Cubic Au3AsO4 from first principles

Au3AsO4 was built from Ag3AsO4 (P-43n) by replacing Ag by Au.

Structure relaxed by PBEsol in the program GPAW. Also run on that structure: r2SCAN (VASP). Relaxed separately: the machine-learned potential MACE-MPA-0 and PBE (VASP).

Computing times, on virtual CPUs of a shared server
Method | k-points | One run
PBEsol (GPAW) | 5×5×5 | 2.3 min on 2 CPUs
PBE (VASP) | 5×5×5 | not given
r2SCAN (VASP) | 5×5×5 | not given
HSE03 (VASP) | 3×3×3 | not given
MACE-MPA-0 | n/a | under 1 s on 1 CPU
One run is the wall time to compute the 16-atom cell from scratch, at fixed geometry with those k-points, plus any analysis of its bands, orbitals and charges, which differs between methods.

A machine-learned potential finds that this structure, once disturbed, distorts and gains at least 147 meV per atom. The density of states is a broadened average over interpolated bands, and can be 20% or more from the value at the Fermi level itself. The orbitals' densities at the program's own Fermi level add up to more than the PBEsol density of states. Two such values in three are over 10% too low, and some by half.

data_Au3AsO4
_symmetry_space_group_name_H-M 'P-43n'
_symmetry_Int_Tables_number 218
_cell_length_a 6.146
_cell_length_b 6.146
_cell_length_c 6.146
_cell_angle_alpha 90
_cell_angle_beta 90
_cell_angle_gamma 90
loop_
_atom_site_label
_atom_site_fract_x
_atom_site_fract_y
_atom_site_fract_z
O1 0.3352 0.3352 0.3352
As1 0 0 0
Au1 0 0.5 0.25

Formation energy (eV/atom): PBEsol gives −0.135, MACE-MPA-0 gives −0.302, PBE gives −0.173
Volume per atom (Å³): PBEsol gives 14.51, MACE-MPA-0 gives 15.19, PBE gives 15.26
Density of states within 0.4 eV of E_F (states/eV per atom): PBEsol gives 0.33, r2SCAN gives 0.26, PBE gives 0.32

It has no band gap in PBEsol, and the states at the Fermi level are mainly Au d and O p.

At 0 K, MACE-MPA-0 finds it unstable, with imaginary vibration at the zone centre (down to 140i cm⁻¹).